Computed properties of ScCuSe2 (P-421m)

This crystal was modelled from YCuS2 (P-421m) by replacing Y by Sc, then replacing S by Se.

Structure relaxed by r2SCAN in our DFT code. Also run on that structure: G0W0@r2SCAN (VASP). Relaxed separately: PBEsol (our DFT code).

Computing times, on virtual CPUs of a shared AMD EPYC server
Method | k-points | One run
r2SCAN (our DFT code) | 5×5×7 | 49 s on 1 CPU
PBEsol (our DFT code) | 5×5×7 | 25 s on 1 CPU
r2SCAN+D3(BJ) (our DFT code) | 5×5×7 | 26 s on 1 CPU
RS-DDH (VASP) | 3×3×4 | not given
HSE06 (our DFT code) | 3×3×4 | 75 s on 1 CPU
G0W0@r2SCAN (VASP) | 2×2×4 | not given
evGW0@r2SCAN (VASP) | 2×2×4 | not given
One run is the wall time to compute the 8-atom cell from scratch, at fixed geometry with those k-points, plus any analysis of its bands, orbitals and charges, which differs between methods. One run of RS-DDH (VASP) leaves out the run for its permittivity. Semilocal runs correct the energies, forces and stresses of HSE06 (our DFT code) for a coarse k-mesh, and a single run's time leaves them out.

The G0W0@r2SCAN gap is rough, as its basis and k-mesh aren't fully converged.

Property | Method and value
Band gap (eV) | r2SCAN gives 1.02, G0W0@r2SCAN gives 1.57, PBEsol gives 0.72
Formation energy (eV/atom) | r2SCAN gives −1.276, PBEsol gives −1.106
Volume per atom (Å³) | r2SCAN gives 20.25, PBEsol gives 19.43
Bulk modulus (GPa) | PBEsol gives 73
Harmonic-mean electron mass (m_e) | r2SCAN gives 0.503, PBEsol gives 0.407
Harmonic-mean hole mass (m_e) | r2SCAN gives 0.69, PBEsol gives 0.33

In r2SCAN the gap is nearly direct; the valence edge is mainly Se p and Cu d; the conduction edge is mainly Sc d. The self-consistent evGW0@r2SCAN in the program VASP gives a band gap of 1.73 eV. GAM in the program VASP disagrees on the harmonic-mean electron mass, giving 0.910 m_e.

At 0 K, r2SCAN finds no imaginary vibration at the zone centre.

The crystal is tetragonal (P-421m). Its primitive cell in extended XYZ format, in Å:
8
Lattice="6.2376 0 0 0 6.2376 0 0 0 4.1636" pbc="T T T"
Se 1.865 1.254 3.053
Se 1.254 4.372 1.11
Se 4.372 4.984 3.053
Se 4.984 1.865 1.11
Cu 0 0 0
Cu 3.119 3.119 0
Sc 3.119 0 0.899
Sc 0 3.119 3.265